Relaxed structures: K2CoF2Br2

Biaxial strain was applied to K2CoF2Br2 in the (001) plane. Positive strain is tensile. Indices refer to the conventional cell of the ordered crystal (C2/m). The atoms and the rest of the lattice relaxed, so that the only stress is the imposed one.

K2CoF2Br2 (C2/m), spin-polarized, relaxed in HSE06:
{"group": "C2/m", "cell": {"a": 12.757, "b": 4.026, "c": 7.451, "beta": 121.39}, "sites": [["Br", "4i", 0.0479, 0.5, 0.2811], ["Co", "2a", 0, 0, 0], ["F", "4i", 0.1681, 0, 0.0707], ["K", "4i", 0.1899, 0, 0.7352]]}

K2CoF2Br2 (C2/m), spin-polarized, relaxed in PBEsol:
{"group": "C2/m", "cell": {"a": 12.546, "b": 3.95, "c": 7.237, "beta": 120.99}, "sites": [["Br", "4i", 0.0453, 0.5, 0.2756], ["Co", "2a", 0, 0, 0], ["F", "4i", 0.1701, 0, 0.0741], ["K", "4i", 0.1881, 0, 0.7299]]}

K2CoF2Br2 (C2/m), spin-polarized, relaxed in r2SCAN+rVV10:
{"group": "C2/m", "cell": {"a": 12.441, "b": 3.902, "c": 7.356, "beta": 121.13}, "sites": [["Br", "4i", 0.0512, 0.5, 0.2872], ["Co", "2a", 0, 0, 0], ["F", "4i", 0.171, 0, 0.0711], ["K", "4i", 0.1838, 0, 0.7286]]}

K2CoF2Br2 (C2/m), -1% biaxial strain in the (001) plane, spin-polarized, relaxed in HSE06:
{"group": "C2/m", "cell": {"a": 12.628, "b": 3.986, "c": 7.476, "beta": 120.82}, "sites": [["Br", "4i", 0.0476, 0.5, 0.2806], ["Co", "2a", 0, 0, 0], ["F", "4i", 0.1691, 0, 0.0705], ["K", "4i", 0.1883, 0, 0.7343]]}

K2CoF2Br2 (C2/m), -1% biaxial strain in the (001) plane, spin-polarized, relaxed in r2SCAN (doubtful: the cells may be in different spin or electronic states, so their differences needn't come from the stated change):
{"group": "C2/m", "cell": {"a": 12.443, "b": 3.959, "c": 7.421, "beta": 120.79}, "sites": [["Br", "4i", 0.0496, 0.5, 0.2842], ["Co", "2a", 0, 0, 0], ["F", "4i", 0.1708, 0, 0.0714], ["K", "4i", 0.1853, 0, 0.7308]]}

K2CoF2Br2 (C2/m), -1% biaxial strain in the (001) plane, spin-polarized, relaxed in r2SCAN+rVV10:
{"group": "C2/m", "cell": {"a": 12.318, "b": 3.863, "c": 7.38, "beta": 120.62}, "sites": [["Br", "4i", 0.0516, 0.5, 0.2872], ["Co", "2a", 0, 0, 0], ["F", "4i", 0.1719, 0, 0.0699], ["K", "4i", 0.1826, 0, 0.7274]]}

K2CoF2Br2 (C2/m), +1% biaxial strain in the (001) plane, spin-polarized, relaxed in HSE06:
{"group": "C2/m", "cell": {"a": 12.884, "b": 4.066, "c": 7.434, "beta": 121.98}, "sites": [["Br", "4i", 0.0483, 0.5, 0.2816], ["Co", "2a", 0, 0, 0], ["F", "4i", 0.167, 0, 0.0707], ["K", "4i", 0.1911, 0, 0.7359]]}

K2CoF2Br2 (C2/m), +1% biaxial strain in the (001) plane, spin-polarized, relaxed in r2SCAN:
{"group": "C2/m", "cell": {"a": 12.696, "b": 4.039, "c": 7.357, "beta": 122.14}, "sites": [["Br", "4i", 0.0483, 0.5, 0.2819], ["Co", "2a", 0, 0, 0], ["F", "4i", 0.1691, 0, 0.0724], ["K", "4i", 0.1888, 0, 0.7332]]}

K2CoF2Br2 (C2/m), +1% biaxial strain in the (001) plane, spin-polarized, relaxed in r2SCAN+rVV10:
{"group": "C2/m", "cell": {"a": 12.567, "b": 3.941, "c": 7.332, "beta": 121.66}, "sites": [["Br", "4i", 0.0512, 0.5, 0.2875], ["Co", "2a", 0, 0, 0], ["F", "4i", 0.17, 0, 0.0718], ["K", "4i", 0.1852, 0, 0.7298]]}

K2CoF2Br2 (C2/m), +2% biaxial strain in the (001) plane, spin-polarized, relaxed in HSE06:
{"group": "C2/m", "cell": {"a": 13.012, "b": 4.107, "c": 7.404, "beta": 122.44}, "sites": [["Br", "4i", 0.0493, 0.5, 0.2825], ["Co", "2a", 0, 0, 0], ["F", "4i", 0.1656, 0, 0.0697], ["K", "4i", 0.1935, 0, 0.7372]]}

K2CoF2Br2 (C2/m), +2% biaxial strain in the (001) plane, spin-polarized, relaxed in PBEsol:
{"group": "C2/m", "cell": {"a": 12.798, "b": 4.029, "c": 7.191, "beta": 122.12}, "sites": [["Br", "4i", 0.0462, 0.5, 0.2768], ["Co", "2a", 0, 0, 0], ["F", "4i", 0.1678, 0, 0.0739], ["K", "4i", 0.1915, 0, 0.7319]]}

K2CoF2Br2 (C2/m), +2% biaxial strain in the (001) plane, spin-polarized, relaxed in r2SCAN:
{"group": "C2/m", "cell": {"a": 12.822, "b": 4.079, "c": 7.335, "beta": 122.7}, "sites": [["Br", "4i", 0.0487, 0.5, 0.2825], ["Co", "2a", 0, 0, 0], ["F", "4i", 0.1679, 0, 0.0724], ["K", "4i", 0.1905, 0, 0.7344]]}

K2CoF2Br2 (C2/m), +2% biaxial strain in the (001) plane, other dimensions held, spin-polarized, relaxed in HSE06:
{"group": "C2/m", "cell": {"a": 13.011, "b": 4.107, "c": 7.49, "beta": 121.88}, "sites": [["Br", "4i", 0.0481, 0.5, 0.2796], ["Co", "2a", 0, 0, 0], ["F", "4i", 0.1653, 0, 0.069], ["K", "4i", 0.194, 0, 0.7395]]}

K2CoF2Br2 (C2/m), +2% biaxial strain in the (001) plane, other dimensions held, spin-polarized, relaxed in PBEsol:
{"group": "C2/m", "cell": {"a": 12.798, "b": 4.029, "c": 7.274, "beta": 121.47}, "sites": [["Br", "4i", 0.0452, 0.5, 0.274], ["Co", "2a", 0, 0, 0], ["F", "4i", 0.1674, 0, 0.0728], ["K", "4i", 0.192, 0, 0.7342]]}

K2CoF2Br2 (C2/m), +2% biaxial strain in the (001) plane, other dimensions held, spin-polarized, relaxed in r2SCAN:
{"group": "C2/m", "cell": {"a": 12.821, "b": 4.079, "c": 7.417, "beta": 122.08}, "sites": [["Br", "4i", 0.0476, 0.5, 0.2799], ["Co", "2a", 0, 0, 0], ["F", "4i", 0.1675, 0, 0.0712], ["K", "4i", 0.1911, 0, 0.7364]]}
